Relaxed structures: Al3InP4

Biaxial strain was applied to Al3InP4 in the (001) plane. Positive strain is tensile. The atoms and the rest of the lattice relaxed, so that the only stress is the imposed one.

Al3InP4 (P-43m), -0.5% biaxial strain in the (001) plane, relaxed in PBEsol (VASP):
{"group": "P-42m", "cell": {"a": 5.539, "c": 5.596}, "sites": [["Al", "1c", 0, 0, 0.5], ["Al", "2e", 0, 0.5, 0], ["In", "1b", 0.5, 0.5, 0.5], ["P", "4n", 0.2392, 0.2392, 0.2394]]}

Al3InP4 (P-43m), +0.5% biaxial strain in the (001) plane, relaxed in PBEsol (VASP):
{"group": "P-42m", "cell": {"a": 5.595, "c": 5.537}, "sites": [["Al", "1c", 0, 0, 0.5], ["Al", "2e", 0, 0.5, 0], ["In", "1b", 0.5, 0.5, 0.5], ["P", "4n", 0.2394, 0.2394, 0.2392]]}

Al3InP4 (P-43m), +1% biaxial strain in the (001) plane, relaxed in PBEsol (VASP):
{"group": "P-42m", "cell": {"a": 5.623, "c": 5.507}, "sites": [["Al", "1c", 0, 0, 0.5], ["Al", "2e", 0, 0.5, 0], ["In", "1b", 0.5, 0.5, 0.5], ["P", "4n", 0.2394, 0.2394, 0.2391]]}

Al3InP4 (P-43m), +1% biaxial strain in the (001) plane, other dimensions held, relaxed in PBEsol (VASP):
{"group": "P-42m", "cell": {"a": 5.623, "c": 5.567}, "sites": [["Al", "1c", 0, 0, 0.5], ["Al", "2e", 0, 0.5, 0], ["In", "1b", 0.5, 0.5, 0.5], ["P", "4n", 0.2394, 0.2394, 0.2393]]}
